Relaxed structures: MgAg5Zn

One point defect at a time was put into MgAg5Zn: Ag vacancy (12-fold site); Zn-on-Ag antisite (11-fold site). The perfect cell has 28 atoms. Its lattice was held, and the atoms relaxed.

MgAg5Zn (P4/mmm), relaxed in r2SCAN:
{"group": "P4/mmm", "cell": {"a": 4.146, "c": 7.291}, "sites": [["Ag", "1c", 0.5, 0.5, 0], ["Ag", "4i", 0, 0.5, 0.2809], ["Mg", "1a", 0, 0, 0], ["Zn", "1d", 0.5, 0.5, 0.5]]}

MgAg5Zn (P4/mmm), relaxed in PBEsol:
{"group": "P4/mmm", "cell": {"a": 4.107, "c": 7.216}, "sites": [["Ag", "1c", 0.5, 0.5, 0], ["Ag", "4i", 0, 0.5, 0.2807], ["Mg", "1a", 0, 0, 0], ["Zn", "1d", 0.5, 0.5, 0.5]]}

MgAg5Zn (P4/mmm), relaxed in r2SCAN+D3(BJ)-ATM:
{"group": "P4/mmm", "cell": {"a": 4.127, "c": 7.263}, "sites": [["Ag", "1c", 0.5, 0.5, 0], ["Ag", "4i", 0, 0.5, 0.2809], ["Mg", "1a", 0, 0, 0], ["Zn", "1d", 0.5, 0.5, 0.5]]}

A neutral Ag vacancy (12-fold site) in MgAg5Zn (P4/mmm), 28-atom cell, relaxed in r2SCAN:
{"group": "I4/mmm", "cell": {"a": 8.292, "c": 14.581}, "sites": [["Ag", "2b", 0, 0, 0.5], ["Ag", "4c", 0, 0.5, 0], ["Ag", "16n", 0, 0.2478, 0.1424], ["Ag", "16n", 0, 0.2507, 0.3624], ["Mg", "8h", 0.2386, 0.2386, 0], ["Zn", "4d", 0, 0.5, 0.25], ["Zn", "4e", 0, 0, 0.2526]]}

A neutral Ag vacancy (12-fold site) in MgAg5Zn (P4/mmm), 28-atom cell, relaxed in PBEsol:
{"group": "I4/mmm", "cell": {"a": 8.215, "c": 14.433}, "sites": [["Ag", "2a", 0, 0, 0], ["Ag", "4c", 0, 0.5, 0], ["Ag", "16n", 0, 0.2478, 0.3578], ["Ag", "16n", 0, 0.2508, 0.1376], ["Mg", "8h", 0.2395, 0.2395, 0.5], ["Zn", "4d", 0, 0.5, 0.25], ["Zn", "4e", 0, 0, 0.2474]]}

A neutral Ag vacancy (12-fold site) in MgAg5Zn (P4/mmm), 28-atom cell, relaxed in r2SCAN+D3(BJ)-ATM:
{"group": "I4/mmm", "cell": {"a": 8.255, "c": 14.525}, "sites": [["Ag", "2a", 0, 0, 0], ["Ag", "4c", 0, 0.5, 0], ["Ag", "16n", 0, 0.2476, 0.3579], ["Ag", "16n", 0, 0.2507, 0.1377], ["Mg", "8h", 0.2386, 0.2386, 0.5], ["Zn", "4d", 0, 0.5, 0.25], ["Zn", "4e", 0, 0, 0.2474]]}

A neutral Zn-on-Ag antisite (11-fold site) in MgAg5Zn (P4/mmm), 28-atom cell, relaxed in r2SCAN:
28
Lattice="0 8.2922 0 -8.2922 0 0 4.1461 4.1461 7.2906" pbc="T T T"
Mg -4.146 0.025 0.027
Ag -6.259 2.073 0.029
Ag -2.033 2.073 0.029
Mg -4.146 4.121 0.027
Zn 0 2.073 2.02
Ag -6.268 4.137 2.046
Ag -2.025 4.137 2.046
Ag 0 6.219 2.042
Ag -6.268 8.301 2.046
Ag -2.025 8.301 2.046
Ag -4.146 2.073 2.091
Ag -4.146 6.219 2.05
Zn -2.005 2.073 3.629
Zn 2.005 2.073 3.629
Zn -2.07 6.219 3.64
Zn 2.07 6.219 3.64
Ag -2.069 4.148 5.242
Ag 2.069 4.148 5.242
Ag -4.146 6.219 5.237
Ag -2.069 8.291 5.242
Ag 2.069 8.291 5.242
Ag -4.146 10.365 5.182
Ag 0 6.219 5.261
Ag 0 10.365 5.282
Mg -4.146 8.322 7.262
Ag -2.068 10.365 7.29
Ag 2.068 10.365 7.29
Mg -4.146 12.408 7.262

A neutral Zn-on-Ag antisite (11-fold site) in MgAg5Zn (P4/mmm), 28-atom cell, relaxed in PBEsol:
28
Lattice="0 8.215 0 -8.215 0 0 4.1075 4.1075 7.2164" pbc="T T T"
Mg -4.107 0.021 0.026
Ag -6.2 2.054 0.026
Ag -2.015 2.054 0.026
Mg -4.107 4.086 0.026
Ag -6.153 6.161 0.001
Ag -2.062 6.161 0.001
Zn 0 2.054 2
Ag -6.209 4.097 2.023
Ag -2.006 4.097 2.023
Ag -4.107 6.161 2.031
Ag 0 6.161 2.017
Ag -6.209 8.225 2.023
Ag -2.006 8.225 2.023
Ag -4.107 2.054 2.062
Zn -1.998 2.054 3.596
Zn 1.998 2.054 3.596
Zn -2.049 6.161 3.603
Zn 2.049 6.161 3.603
Ag -4.107 10.269 5.141
Ag -2.047 4.11 5.191
Ag 2.047 4.11 5.191
Ag -4.107 6.161 5.184
Ag 0 6.161 5.21
Ag -2.047 8.213 5.191
Ag 2.047 8.213 5.191
Ag 0 10.269 5.223
Mg -4.107 8.246 7.182
Mg -4.107 12.291 7.182

A neutral Zn-on-Ag antisite (11-fold site) in MgAg5Zn (P4/mmm), 28-atom cell, relaxed in r2SCAN+D3(BJ)-ATM:
28
Lattice="0 8.2547 0 -8.2547 0 0 4.1274 4.1274 7.2626" pbc="T T T"
Mg -4.127 0.025 0.027
Ag -6.232 2.064 0.029
Ag -2.023 2.064 0.029
Mg -4.127 4.103 0.027
Ag -6.187 6.191 -0.001
Ag -2.067 6.191 -0.001
Zn 0 2.064 2.01
Ag -6.24 4.118 2.038
Ag -2.015 4.118 2.038
Ag -4.127 6.191 2.041
Ag 0 6.191 2.035
Ag -6.24 8.264 2.038
Ag -2.015 8.264 2.038
Ag -4.127 2.064 2.083
Zn -1.993 2.064 3.614
Zn 1.993 2.064 3.614
Zn -2.061 6.191 3.626
Zn 2.061 6.191 3.626
Ag -2.059 4.129 5.223
Ag 2.059 4.129 5.223
Ag -4.127 6.191 5.217
Ag 0 6.191 5.242
Ag -2.059 8.253 5.223
Ag 2.059 8.253 5.223
Ag -4.127 10.318 5.161
Ag 0 10.318 5.263
Mg -4.127 8.285 7.234
Mg -4.127 12.352 7.234
